Orthorhombic W3Cu2Al4 from first principles

The starting structure is that of WAl2 (P6_422), with 1/3 of the Al replaced by Cu in one ordered arrangement.

Method
PBEsol: plane-wave DFT (VASP), gave the structure
MACE-MPA-0: machine-learned potential, relaxed for itself

Computing times, on virtual CPUs of a shared server
Method | k-points | One run
PBEsol (VASP) | 7×7×4 | 3.9 min on 1 CPU
TPSS (VASP) | 7×7×4 | 3.2 min on 8 CPUs
MACE-MPA-0 | n/a | under 1 s on 1 CPU
One run is the wall time to compute the 9-atom cell from scratch, at fixed geometry with those k-points, plus any analysis of its bands, orbitals and charges, which differs between methods.

A machine-learned potential finds that this structure, once disturbed, distorts and gains at least 146 meV per atom. The density of states is a broadened average over interpolated bands, and can be 20% or more from the value at the Fermi level itself.

Structure
The crystal is orthorhombic (C222). Its primitive cell in POSCAR format:
W3Cu2Al4
1.0
2.371 -4.0313 0
2.371 4.0313 0
0 0 6.7752
Al Cu W
4 2 3
Direct
0.332 0.1618 0.6615
0.1618 0.332 0.3385
0.668 0.8382 0.6615
0.8382 0.668 0.3385
0.1611 0.8389 0
0.8389 0.1611 0
0.5 0.5 0
0.5 0 0.3195
0 0.5 0.6805

Stability
At 0 K, MACE-MPA-0 finds it unstable, with imaginary vibration at the zone centre (down to 99i cm⁻¹). In PBEsol it is unstable against its elements.

Properties
Property | PBEsol | MACE-MPA-0
Formation energy (eV/atom) | 0.256 | 0.180
Volume per atom (Å³) | 14.39 | 14.50
Density of states at E_F (states/eV per atom) | 0.75 | n/a

It has no band gap in PBEsol, and the states at the Fermi level are mainly W d. The force field EAM disagrees on the volume per atom, giving 16.14 Å³.